Relaxed structures: SnO

One point defect at a time was put into strained SnO: Sn vacancy; O interstitial; H interstitial. The perfect cell has 32 atoms. Its lattice was held, and the atoms relaxed.

SnO (Pmn21), under +2.4% of biaxial strain in the (010) plane, relaxed in rVV10:
{"group": "Pmn2_1", "cell": {"a": 3.491, "b": 5.811, "c": 4.021}, "sites": [["O", "2a", 0, 0.8882, 0.2678], ["Sn", "2a", 0, 0.2284, 0.4822]]}

A neutral Sn vacancy in SnO (Pmn21), under +2.4% of biaxial strain in the (010) plane, 32-atom cell, relaxed in rVV10:
31
Lattice="0 -6.9828 5.811 0 6.9828 5.811 -8.0418 0 -5.811" pbc="T T T"
Sn -7.919 -1.716 -1.366
Sn -7.919 1.716 -1.366
Sn -3.955 -1.787 -1.276
Sn -3.955 1.787 -1.276
Sn -7.876 -5.193 -1.244
Sn -7.876 5.193 -1.244
O -5.025 0 -0.584
O -5.089 -3.544 -0.483
O -5.089 3.544 -0.483
O -2.898 -1.738 0.583
O -2.898 1.738 0.583
O -7.096 -1.734 0.657
O -7.096 1.734 0.657
O -7.584 -4.846 0.802
O -7.584 4.846 0.802
Sn -1.746 0 1.3
Sn -6.098 -3.541 1.422
Sn -5.97 0 1.352
Sn -6.098 3.541 1.422
Sn -4.058 -1.706 4.534
Sn -4.058 1.706 4.534
O -1.146 -3.384 4.951
O -5.166 0 5.032
O -1.146 3.384 4.951
O -1.007 0 5.14
O -3.005 -1.702 6.375
O -3.005 1.702 6.375
Sn -1.774 -3.494 7.015
Sn -1.774 3.494 7.015
Sn -1.948 0 7.093
O -0.933 0 10.938

A neutral O interstitial in SnO (Pmn21), under +2.4% of biaxial strain in the (010) plane, 32-atom cell, relaxed in rVV10:
33
Lattice="0 -6.9828 5.811 0 6.9828 5.811 -8.0418 0 -5.811" pbc="T T T"
Sn -7.972 -5.228 -1.384
Sn -7.99 -1.746 -1.376
Sn -7.972 1.737 -1.384
Sn -3.917 -1.746 -0.996
O -5.01 -3.436 -0.678
O -5.01 -0.055 -0.678
O -5.008 3.496 -0.707
O -1.113 0.116 -0.603
O -7.165 5.237 0.485
O -7.028 -5.22 0.555
O -7.079 -1.746 0.597
O -7.028 1.728 0.555
O -3.13 1.744 0.723
O -2.97 -1.746 0.816
Sn -5.979 3.554 1.214
Sn -5.994 -3.507 1.345
Sn -5.994 0.015 1.345
Sn -1.844 0.095 1.398
O -2.561 5.237 3.424
Sn -0.288 5.237 4.312
Sn -3.876 -1.746 4.432
Sn -3.818 -5.215 4.505
Sn -3.818 1.724 4.505
O -1.085 -3.5 5.101
O -5.008 -0.005 5.104
O -1.085 0.009 5.101
O -1.113 3.376 5.208
O -3.021 -1.746 6.409
O -3.13 1.747 6.534
Sn -5.979 -0.062 7.025
Sn -1.912 -3.466 7.16
Sn -1.912 -0.026 7.16
Sn -1.844 3.396 7.209

A neutral H interstitial in SnO (Pmn21), under +2.4% of biaxial strain in the (010) plane, 32-atom cell, spin-polarized, relaxed in rVV10:
33
Lattice="0 -6.9828 5.811 0 6.9828 5.811 -8.0418 0 -5.811" pbc="T T T"
Sn -6.11 0.003 -4.403
Sn -7.952 -5.259 -1.36
Sn -7.828 -1.843 -1.423
Sn -7.828 1.848 -1.423
Sn -7.952 5.264 -1.36
Sn -3.882 -1.766 -1.23
Sn -3.882 1.771 -1.23
O -5.115 -3.464 -0.649
O -5.014 0.003 -0.595
O -1.065 0.003 -0.636
O -5.115 3.469 -0.649
O -7.123 -5.172 0.633
O -7.111 -1.726 0.6
O -7.111 1.731 0.6
O -7.123 5.178 0.633
O -3.01 -1.77 0.722
O -3.01 1.775 0.722
Sn -5.959 -3.467 1.329
Sn -5.991 0.003 1.337
Sn -5.959 3.472 1.329
Sn -1.878 0.003 1.371
Sn -3.988 -1.723 4.509
Sn -3.988 1.728 4.509
O -0.952 0.003 4.944
O -1.046 -3.484 5.084
O -1.046 3.489 5.084
O -5.136 0.003 5.255
H -0.982 0.003 5.93
O -3.085 -1.801 6.443
O -3.085 1.806 6.443
Sn -1.818 -3.425 7.103
Sn -1.818 3.43 7.103
Sn -2.848 0.003 7.736
